Relaxed structures: BaS

Films of BaS with (110) faces were cut to different thicknesses. Each has the bulk's composition, and bare surfaces. The in-plane lattice was held at the bulk's, and all atoms relaxed.

The (110) surface of BaS (Fm-3m), 6.8 Å film, relaxed in PBE (GPAW):
6
Lattice="4.5562 0 0 0 6.4434 0 0 0 17.5562" pbc="T T F"
S 2.278 0 6.589
Ba 2.278 3.222 6.631
Ba 0 0 8.778
S 0 3.222 8.778
Ba 2.278 3.222 10.925
S 2.278 0 10.967

The (110) surface of BaS (Fm-3m), 9.1 Å film, relaxed in PBE (GPAW):
8
Lattice="4.5562 0 0 0 6.4434 0 0 0 19.8342" pbc="T T F"
S 2.278 0 6.642
Ba 2.278 3.222 6.636
S 0 3.222 8.641
Ba 0 0 8.672
S 2.278 0 11.194
Ba 2.278 3.222 11.162
Ba 0 0 13.198
S 0 3.222 13.192

The (110) surface of BaS (Fm-3m), 11.4 Å film, relaxed in PBE (GPAW):
10
Lattice="4.5562 0 0 0 6.4434 0 0 0 22.1123" pbc="T T F"
S 2.278 0 6.61
Ba 2.278 3.222 6.641
Ba 0 0 8.704
S 0 3.222 8.708
S 2.278 0 11.056
Ba 2.278 3.222 11.056
Ba 0 0 13.408
S 0 3.222 13.404
S 2.278 0 15.503
Ba 2.278 3.222 15.472

The (110) surface of BaS (Fm-3m), 13.7 Å film, relaxed in PBE (GPAW):
12
Lattice="4.5562 0 0 0 6.4434 0 0 0 24.3904" pbc="T T F"
S 2.278 0 6.626
Ba 2.278 3.222 6.632
Ba 0 0 8.69
S 0 3.222 8.667
S 2.278 0 11.122
Ba 2.278 3.222 11.09
Ba 0 0 13.3
S 0 3.222 13.269
S 2.278 0 15.723
Ba 2.278 3.222 15.7
Ba 0 0 17.758
S 0 3.222 17.764
